Ti7Pb4 (R-3m)

This crystal was modelled from Ti7Sn4 (R-3m) by replacing Sn by Pb.

Method
VASP relaxed the cell in PBEsol, with PBE PAW potentials (Ti_sv, Pb_d), a 500 eV cutoff, Gaussian smearing of 0.1 eV. That geometry also served for the hybrid HSE06 (VASP). A copy was also relaxed with the machine-learned potential MACE-MPA-0 and r2SCAN (VASP).

Computing times, on virtual CPUs of a shared Intel Xeon server
Method | k-points | One run
PBEsol (VASP) | 7×7×7 | 2.4 min on 4 CPUs
r2SCAN (VASP) | 7×7×7 | 2.5 min on 8 CPUs
HSE06 (VASP) | 6×6×6 | 80 min on 16 CPUs
MACE-MPA-0 | n/a | under 1 s on 1 CPU
One run is the wall time to compute the 11-atom cell from scratch, at fixed geometry with those k-points, plus any analysis of its bands, orbitals and charges, which differs between methods. HSE06 (VASP) takes its exact exchange from every second k-point along each axis.

HSE06 tends to make a metal's bands too wide and its moments too large, so a GGA is often nearer to measurement. The density of states is a broadened average over interpolated bands, and can be 20% or more from the value at the Fermi level itself.

Structure
The crystal is trigonal (R-3m). Its primitive cell in extended XYZ format, in Å:
11
Lattice="5.7107 0 0 -2.8553 -4.9456 0 0 3.2971 -7.4929" pbc="T T T"
Ti 0 0 0
Ti 4.236 0.852 -5.076
Ti -1.38 -2.5 -2.417
Ti 0 -1.703 -5.076
Ti 2.855 0.055 -2.417
Ti 1.475 0.852 -5.076
Ti 1.38 -2.5 -2.417
Pb 2.855 -1.649 -4.756
Pb 0 0 -2.737
Pb 2.855 -1.649 -0.038
Pb 0 0 -7.455

Properties
Property | Method and value
Formation energy (eV/atom) | PBEsol gives −0.104, MACE-MPA-0 gives −0.012
Volume per atom (Å³) | PBEsol gives 19.24, MACE-MPA-0 gives 19.92, r2SCAN gives 19.81
Bulk modulus (GPa) | MACE-MPA-0 gives 86
Density of states within 0.4 eV of E_F (states/eV per atom) | PBEsol gives 1.06, HSE06 gives 0.67, r2SCAN gives 1.01

It has no band gap in PBEsol, and the states at the Fermi level are mainly Ti d. It has none in HSE06 either.

Stability
At 0 K, MACE-MPA-0 finds it unstable, with imaginary vibration at the zone centre (down to 69i cm⁻¹).